Relaxed structures: BaSrZrTiO6

One point defect at a time was put into BaSrZrTiO6: Sr vacancy; Zr-on-Ba antisite. The perfect cell has 40 atoms. Its lattice was held, and the atoms relaxed.

A neutral Sr vacancy in BaSrZrTiO6 (F-43m), 40-atom cell, relaxed in r2SCAN:
{"group": "P-43m", "cell": {"a": 8.122}, "sites": [["Ba", "1b", 0.5, 0.5, 0.5], ["Ba", "3d", 0, 0, 0.5], ["O", "12i", 0.0098, 0.2609, 0.2609], ["O", "12i", 0.2522, 0.2522, 0.4947], ["Sr", "3c", 0, 0.5, 0.5], ["Ti", "4e", 0.2489, 0.2489, 0.2489], ["Zr", "4e", 0.2461, 0.2461, 0.7539]]}

A neutral Sr vacancy in BaSrZrTiO6 (F-43m), 40-atom cell, relaxed in PBEsol:
{"group": "P-43m", "cell": {"a": 8.081}, "sites": [["Ba", "1b", 0.5, 0.5, 0.5], ["Ba", "3d", 0, 0, 0.5], ["O", "12i", 0.0097, 0.2613, 0.2613], ["O", "12i", 0.2525, 0.2525, 0.4947], ["Sr", "3c", 0, 0.5, 0.5], ["Ti", "4e", 0.2492, 0.2492, 0.2492], ["Zr", "4e", 0.2462, 0.2462, 0.7538]]}

A neutral Zr-on-Ba antisite in BaSrZrTiO6 (F-43m), 40-atom cell, spin-polarized, relaxed in r2SCAN:
{"group": "P-43m", "cell": {"a": 8.122}, "sites": [["Ba", "3d", 0, 0, 0.5], ["O", "12i", 0.007, 0.2534, 0.2534], ["O", "12i", 0.2592, 0.2592, 0.4933], ["Sr", "1a", 0, 0, 0], ["Sr", "3c", 0, 0.5, 0.5], ["Ti", "4e", 0.2534, 0.2534, 0.2534], ["Zr", "1b", 0.5, 0.5, 0.5], ["Zr", "4e", 0.2507, 0.2507, 0.7493]]}

A neutral Zr-on-Ba antisite in BaSrZrTiO6 (F-43m), 40-atom cell, spin-polarized, relaxed in PBEsol (doubtful):
{"group": "P-43m", "cell": {"a": 8.081}, "sites": [["Ba", "3d", 0, 0, 0.5], ["O", "12i", 0.0072, 0.2543, 0.2543], ["O", "12i", 0.2617, 0.2617, 0.4937], ["Sr", "1a", 0, 0, 0], ["Sr", "3c", 0, 0.5, 0.5], ["Ti", "4e", 0.2532, 0.2532, 0.2532], ["Zr", "1b", 0.5, 0.5, 0.5], ["Zr", "4e", 0.251, 0.251, 0.749]]}
